Relaxed structures: InAl3N4

One point defect at a time was put into InAl3N4: N vacancy (next to 3 Al and 1 In); Al vacancy (site 2 of 2). The perfect cell has 32 atoms. Its lattice was held, and the atoms relaxed.

InAl3N4 (Amm2), relaxed in r2SCAN+D3(BJ)-ATM:
{"group": "Amm2", "cell": {"a": 3.186, "b": 6.407, "c": 9.057}, "sites": [["Al", "2a", 0, 0, 0.5016], ["Al", "4e", 0.5, 0.2481, 0.7497], ["In", "2a", 0, 0, 0.0012], ["N", "2b", 0.5, 0, 0.3747], ["N", "2b", 0.5, 0, 0.8539], ["N", "4d", 0, 0.2311, 0.6346]]}

A neutral N vacancy (next to 3 Al and 1 In) in InAl3N4 (Amm2), 32-atom cell, spin-polarized, relaxed in r2SCAN:
31
Lattice="0 -6.421 0 6.3864 -3.2105 4.5388 -6.3864 -3.2105 4.5388" pbc="T T T"
In 0 -6.45 0.046
N -1.595 -6.506 1.405
N 1.595 -6.506 1.405
Al -1.605 -4.861 2.306
Al 1.605 -4.861 2.306
Al -1.773 -1.717 2.273
Al 1.773 -1.717 2.273
N -3.313 -7.919 3.326
N 3.313 -7.919 3.326
N -3.217 -4.943 3.317
N 0 -4.91 3.333
N 3.217 -4.943 3.317
In 0 -9.26 4.215
Al -3.206 -6.437 4.496
Al 3.206 -6.437 4.496
In -3.172 -9.642 4.558
In 3.172 -9.642 4.558
Al 0 -6.209 4.666
N -4.771 -6.481 5.651
N 4.771 -6.481 5.651
N -1.599 -6.402 5.674
N 1.599 -6.402 5.674
N -1.504 -9.606 5.806
N 1.504 -9.606 5.806
Al -1.533 -11.173 6.796
Al 1.533 -11.173 6.796
Al -1.574 -8.052 6.806
Al 1.574 -8.052 6.806
N 0 -11.146 7.89
N 0 -8.147 7.879
Al 0 -9.649 9.064

A neutral N vacancy (next to 3 Al and 1 In) in InAl3N4 (Amm2), 32-atom cell, spin-polarized, relaxed in PBEsol:
31
Lattice="0 -6.4241 0 6.3939 -3.212 4.5357 -6.3939 -3.212 4.5357" pbc="T T T"
In 0 -0.02 0.024
N -1.582 -6.499 1.395
N 1.582 -6.499 1.395
Al -1.74 -1.712 2.249
Al 1.74 -1.712 2.249
Al -1.598 -4.859 2.312
Al 1.598 -4.859 2.312
N -3.271 -7.924 3.323
N 3.271 -7.924 3.323
N -3.218 -4.948 3.317
N 0 -4.915 3.349
N 3.218 -4.948 3.317
In 0 -9.287 4.261
Al -3.199 -6.439 4.505
Al 3.199 -6.439 4.505
In -3.194 -3.229 4.553
In 3.194 -3.229 4.553
Al 0 -6.253 4.657
N -4.784 -6.485 5.65
N 4.784 -6.485 5.65
N -1.613 -6.4 5.688
N 1.613 -6.4 5.688
N -1.519 -9.606 5.792
N 1.519 -9.606 5.792
Al -1.551 -11.184 6.788
Al 1.551 -11.184 6.788
Al -1.583 -8.045 6.801
Al 1.583 -8.045 6.801
N 0 -11.145 7.871
N 0 -8.151 7.866
Al 0 -9.652 9.053

A neutral N vacancy (next to 3 Al and 1 In) in InAl3N4 (Amm2), 32-atom cell, spin-polarized, relaxed in r2SCAN+D3(BJ)-ATM:
31
Lattice="0 -6.4068 0 6.3714 -3.2034 4.5283 -6.3714 -3.2034 4.5283" pbc="T T T"
In 0 -6.435 0.045
N -1.59 -6.491 1.404
N 1.59 -6.491 1.404
Al -1.601 -4.848 2.302
Al 1.601 -4.848 2.302
Al -1.766 -1.713 2.269
Al 1.766 -1.713 2.269
N -3.306 -7.901 3.319
N 3.306 -7.901 3.319
N -3.21 -4.932 3.31
N 0 -4.898 3.326
N 3.21 -4.932 3.31
In 0 -9.238 4.205
In -3.166 -9.621 4.548
In 3.166 -9.621 4.548
Al -3.198 -6.422 4.487
Al 3.198 -6.422 4.487
Al 0 -6.202 4.65
N -4.76 -6.466 5.639
N 4.76 -6.466 5.639
N -1.596 -6.389 5.661
N 1.596 -6.389 5.661
N -1.499 -9.584 5.792
N 1.499 -9.584 5.792
Al -1.529 -11.15 6.778
Al 1.529 -11.15 6.778
Al -1.571 -8.034 6.79
Al 1.571 -8.034 6.79
N 0 -11.121 7.871
N 0 -8.129 7.86
Al 0 -9.628 9.043

A neutral Al vacancy (site 2 of 2) in InAl3N4 (Amm2), 32-atom cell, spin-polarized, relaxed in r2SCAN:
{"group": "Imm2", "cell": {"a": 6.421, "b": 12.773, "c": 9.078}, "sites": [["Al", "2b", 0, 0.5, 0.5008], ["Al", "4d", 0, 0.2474, 0.5019], ["Al", "8e", 0.2456, 0.3747, 0.7446], ["Al", "8e", 0.25, 0.3707, 0.2559], ["In", "2a", 0, 0, 0.9996], ["In", "2b", 0, 0.5, 0.9957], ["In", "4d", 0, 0.2523, 0.0024], ["N", "4c", 0.2294, 0.5, 0.1609], ["N", "4c", 0.2308, 0.5, 0.6321], ["N", "4d", 0, 0.1267, 0.8559], ["N", "4d", 0, 0.1433, 0.3508], ["N", "4d", 0, 0.3731, 0.3799], ["N", "4d", 0, 0.3749, 0.8514], ["N", "8e", 0.2294, 0.2482, 0.6325]]}

A neutral Al vacancy (site 2 of 2) in InAl3N4 (Amm2), 32-atom cell, spin-polarized, relaxed in PBEsol:
{"group": "Imm2", "cell": {"a": 6.424, "b": 12.788, "c": 9.071}, "sites": [["Al", "2b", 0, 0.5, 0.5007], ["Al", "4d", 0, 0.2472, 0.5018], ["Al", "8e", 0.2463, 0.3746, 0.7448], ["Al", "8e", 0.249, 0.3712, 0.2555], ["In", "2a", 0, 0, 0.9996], ["In", "2b", 0, 0.5, 0.9971], ["In", "4d", 0, 0.2523, 0.0021], ["N", "4c", 0.2303, 0.5, 0.1602], ["N", "4c", 0.2312, 0.5, 0.6323], ["N", "4d", 0, 0.1266, 0.856], ["N", "4d", 0, 0.1439, 0.3506], ["N", "4d", 0, 0.3731, 0.3802], ["N", "4d", 0, 0.3752, 0.8519], ["N", "8e", 0.2298, 0.2481, 0.6324]]}

A neutral Al vacancy (site 2 of 2) in InAl3N4 (Amm2), 32-atom cell, spin-polarized, relaxed in r2SCAN+D3(BJ)-ATM:
{"group": "Imm2", "cell": {"a": 6.407, "b": 12.743, "c": 9.057}, "sites": [["Al", "2b", 0, 0.5, 0.5006], ["Al", "4d", 0, 0.2472, 0.5019], ["Al", "8e", 0.2457, 0.3748, 0.7446], ["Al", "8e", 0.25, 0.3706, 0.2559], ["In", "2a", 0, 0, 0.9996], ["In", "2b", 0, 0.5, 0.9958], ["In", "4d", 0, 0.2523, 0.0025], ["N", "4c", 0.2298, 0.5, 0.161], ["N", "4c", 0.2306, 0.5, 0.632], ["N", "4d", 0, 0.1268, 0.8559], ["N", "4d", 0, 0.1429, 0.3509], ["N", "4d", 0, 0.373, 0.3797], ["N", "4d", 0, 0.375, 0.8514], ["N", "8e", 0.2293, 0.2482, 0.6325]]}
